Triclinic MgIn7La4Pt2Li2 from first principles

This crystal was modelled from Mg4La2PtAg (Amm2) by replacing Ag by Li, then replacing 87.5% of the Mg by In in an ordered pattern.

Structure relaxed by r2SCAN in a DFT program. Also run on that structure: the hybrid HSE06. Relaxed separately: PBEsol and the machine-learned potential MACE-MPA-0.

Computing times, on virtual CPUs of a shared AMD EPYC server
Method | k-points | One run
r2SCAN | 6×6×6 | 4.7 min on 8 CPUs
PBEsol | 6×6×6 | 2.7 min on 4 CPUs
HSE06 | 6×6×6 | 4.1 min on 16 CPUs
HSEsol | 6×6×6 | 4.4 min on 16 CPUs
MACE-MPA-0 | n/a | under 1 s on 1 CPU
One run is the wall time to compute the 16-atom cell from scratch, at fixed geometry with those k-points, plus any analysis of its bands, orbitals and charges, which differs between methods.

HSE06 tends to make a metal's bands too wide and its moments too large, so a GGA is often nearer to measurement. The density of states is a broadened average over interpolated bands, and can be 20% or more from the value at the Fermi level itself.

The crystal is triclinic (P1). Its primitive cell in extended XYZ format, in Å:
16
Lattice="0.0381 2.354 5.4764 0.0367 -7.0877 5.4875 7.4756 -4.7194 0.0643" pbc="T T T"
In 1.516 -2.357 2.137
In 1.54 -4.729 7.682
In 6.063 -4.722 7.695
In 2.293 -0.012 4.672
In 2.279 -4.719 4.701
In 5.291 -7.164 10.216
In 5.263 -4.658 4.615
Mg 6.14 -9.452 7.83
Li 3.635 -2.367 3.924
Li 3.759 -7.084 3.903
La 0.099 -4.73 10.803
La 7.482 -7.093 5.35
La 3.795 -7.058 7.037
La 3.74 -2.403 7.024
Pt 0.053 0.006 2.863
Pt 7.527 -7.095 8.402

Method | Formation energy (eV/atom) | Volume per atom (Å³) | Density of states within 0.4 eV of E_F (states/eV per atom)
r2SCAN | −0.652 | 24.17 | 0.60
HSE06 | n/a | n/a | 0.52
PBEsol | −0.564 | 23.32 | 0.63
MACE-MPA-0 | −0.576 | 24.33 | n/a

It has no band gap in r2SCAN, and the states at the Fermi level are mainly La d and In p. It has none in HSE06 or HSEsol either.